SiPS3 (Pc)

This crystal was modelled from SnPS3 (Pc) by replacing Sn by Si.

We optimised the atoms and lattice with plane-wave r2SCAN+rVV10 in our DFT code, keeping the symmetry. We then ran the hybrid HSE06 (our DFT code) on the result. For comparison we relaxed it with rVV10 (our DFT code).

Computing times, on virtual CPUs of a shared Intel Xeon (Granite Rapids) server
Method | k-points | One run
r2SCAN+rVV10 (our DFT code) | 4×3×2 | 2.8 min on 2 CPUs
r2SCAN+rVV10 (VASP) | 4×3×2 | not given
rVV10 (our DFT code) | 4×3×2 | 1.9 min on 1 CPU
r2SCAN (our DFT code) | 4×3×2 | 72 s on 1 CPU
HSE06 (our DFT code) | 2×2×1 | 2.6 min on 1 CPU
One run is the wall time to compute the 20-atom cell from scratch, at fixed geometry with those k-points, plus any analysis of its bands, orbitals and charges, which differs between methods.

The formation energy's elemental references include orthorhombic P and the S8 molecule. In r2SCAN+rVV10, the conduction edge lies off the points of symmetry and was only roughly located, which at times puts the electron mass 10% or more off.

Property | r2SCAN+rVV10 | HSE06 | rVV10
Band gap (eV) | 1.84 | 2.44 | 1.60
Formation energy (eV/atom) | −0.258 | n/a | −0.259
Volume per atom (Å³) | 23.33 | n/a | 23.25
Harmonic-mean electron mass (m_e) | 0.695 | n/a | 0.634
Harmonic-mean hole mass (m_e) | 1.66 | n/a | 1.32

In r2SCAN+rVV10 the gap is nearly direct; the valence edge is mainly S p and Si s; the conduction edge is mainly Si p and S p.

data_SiPS3
_symmetry_space_group_name_H-M 'Pc'
_symmetry_Int_Tables_number 7
_cell_length_a 6.339
_cell_length_b 7.311
_cell_length_c 11.56
_cell_angle_alpha 90
_cell_angle_beta 119.4
_cell_angle_gamma 90
loop_
_atom_site_label
_atom_site_fract_x
_atom_site_fract_y
_atom_site_fract_z
P1 0.4803 0.3833 0.3029
P2 0.4792 0.1528 0.1772
S1 0.1218 0.4361 0.2245
S2 0.6472 0.5883 0.2611
S3 0.3419 0.728 0.4963
S4 0.8216 0.049 0.257
S5 0.2521 0.0267 0.6957
S6 0.6545 0.3121 0.4967
Si1 0.9204 0.1673 0.1027
Si2 0.3425 0.5948 0.0392

Si has 3 S at 2.32 to 2.41 Å.